Relaxed structures: Ta2Se

In Ta2Se, one Ta atom in 16 (14-fold site) was replaced by Fe or Au. All runs used one cell of 24 atoms, in which the atoms and the lattice relaxed.

Fe substituting for Ta (14-fold site) in Ta2Se (P4/nmm), 1 in 16, spin-polarized, relaxed in r2SCAN+D3(BJ):
{"group": "I4mm", "cell": {"a": 6.697, "c": 19.856}, "sites": [["Fe", "2a", 0, 0, 0.035], ["Se", "2a", 0, 0, 0.1803], ["Se", "2a", 0, 0, 0.68], ["Se", "4b", 0, 0.5, 0.1803], ["Se", "8c", 0.25, 0.25, 0.3196], ["Ta", "2a", 0, 0, 0.3786], ["Ta", "2a", 0, 0, 0.5374], ["Ta", "2a", 0, 0, 0.8817], ["Ta", "4b", 0, 0.5, 0.0388], ["Ta", "4b", 0, 0.5, 0.381], ["Ta", "8c", 0.2472, 0.2472, 0.1191], ["Ta", "8c", 0.2487, 0.2487, 0.963]]}

Fe substituting for Ta (14-fold site) in Ta2Se (P4/nmm), 1 in 16, spin-polarized, relaxed in rVV10:
{"group": "I4mm", "cell": {"a": 6.779, "c": 20.413}, "sites": [["Fe", "2a", 0, 0, 0.0334], ["Se", "2a", 0, 0, 0.1818], ["Se", "2a", 0, 0, 0.6777], ["Se", "4b", 0, 0.5, 0.1795], ["Se", "8c", 0.2499, 0.2499, 0.8205], ["Ta", "2a", 0, 0, 0.3822], ["Ta", "2a", 0, 0, 0.5366], ["Ta", "2a", 0, 0, 0.8829], ["Ta", "4b", 0, 0.5, 0.0383], ["Ta", "4b", 0, 0.5, 0.3834], ["Ta", "8c", 0.244, 0.244, 0.1167], ["Ta", "8c", 0.2478, 0.2478, 0.9636]]}

Fe substituting for Ta (14-fold site) in Ta2Se (P4/nmm), 1 in 16, spin-polarized, relaxed in HSE06+D3(BJ):
{"group": "I4mm", "cell": {"a": 6.634, "c": 18.767}, "sites": [["Fe", "2a", 0, 0, 0.0379], ["Se", "2a", 0, 0, 0.1892], ["Se", "2a", 0, 0, 0.6893], ["Se", "4b", 0, 0.5, 0.1887], ["Se", "8c", 0.2497, 0.2497, 0.8111], ["Ta", "2a", 0, 0, 0.37], ["Ta", "2a", 0, 0, 0.5398], ["Ta", "2a", 0, 0, 0.8737], ["Ta", "4b", 0, 0.5, 0.0409], ["Ta", "4b", 0, 0.5, 0.3732], ["Ta", "8c", 0.2485, 0.2485, 0.1269], ["Ta", "8c", 0.2491, 0.2491, 0.9607]]}

Au substituting for Ta (14-fold site) in Ta2Se (P4/nmm), 1 in 16, relaxed in r2SCAN+D3(BJ):
{"group": "I4mm", "cell": {"a": 6.698, "c": 20.061}, "sites": [["Au", "2a", 0, 0, 0.0274], ["Se", "2a", 0, 0, 0.1878], ["Se", "2a", 0, 0, 0.6796], ["Se", "4b", 0, 0.5, 0.1798], ["Se", "8c", 0.2476, 0.2476, 0.8199], ["Ta", "2a", 0, 0, 0.3752], ["Ta", "2a", 0, 0, 0.5379], ["Ta", "2a", 0, 0, 0.8832], ["Ta", "4b", 0, 0.5, 0.0391], ["Ta", "4b", 0, 0.5, 0.3817], ["Ta", "8c", 0.243, 0.243, 0.4615], ["Ta", "8c", 0.245, 0.245, 0.1205]]}

Au substituting for Ta (14-fold site) in Ta2Se (P4/nmm), 1 in 16, relaxed in rVV10:
{"group": "I4mm", "cell": {"a": 6.794, "c": 20.59}, "sites": [["Au", "2a", 0, 0, 0.0274], ["Se", "2a", 0, 0, 0.1868], ["Se", "2a", 0, 0, 0.679], ["Se", "4b", 0, 0.5, 0.1789], ["Se", "8c", 0.2479, 0.2479, 0.8205], ["Ta", "2a", 0, 0, 0.3782], ["Ta", "2a", 0, 0, 0.5378], ["Ta", "2a", 0, 0, 0.8847], ["Ta", "4b", 0, 0.5, 0.0384], ["Ta", "4b", 0, 0.5, 0.3838], ["Ta", "8c", 0.2429, 0.2429, 0.462], ["Ta", "8c", 0.2449, 0.2449, 0.1185]]}

Au substituting for Ta (14-fold site) in Ta2Se (P4/nmm), 1 in 16, relaxed in HSE06+D3(BJ):
{"group": "I4mm", "cell": {"a": 6.641, "c": 18.886}, "sites": [["Au", "2a", 0, 0, 0.0306], ["Se", "2a", 0, 0, 0.1971], ["Se", "2a", 0, 0, 0.6878], ["Se", "4b", 0, 0.5, 0.1883], ["Se", "8c", 0.2459, 0.2459, 0.8116], ["Ta", "2a", 0, 0, 0.3648], ["Ta", "2a", 0, 0, 0.5397], ["Ta", "2a", 0, 0, 0.8765], ["Ta", "4b", 0, 0.5, 0.0412], ["Ta", "4b", 0, 0.5, 0.3742], ["Ta", "8c", 0.2431, 0.2431, 0.4594], ["Ta", "8c", 0.2459, 0.2459, 0.128]]}
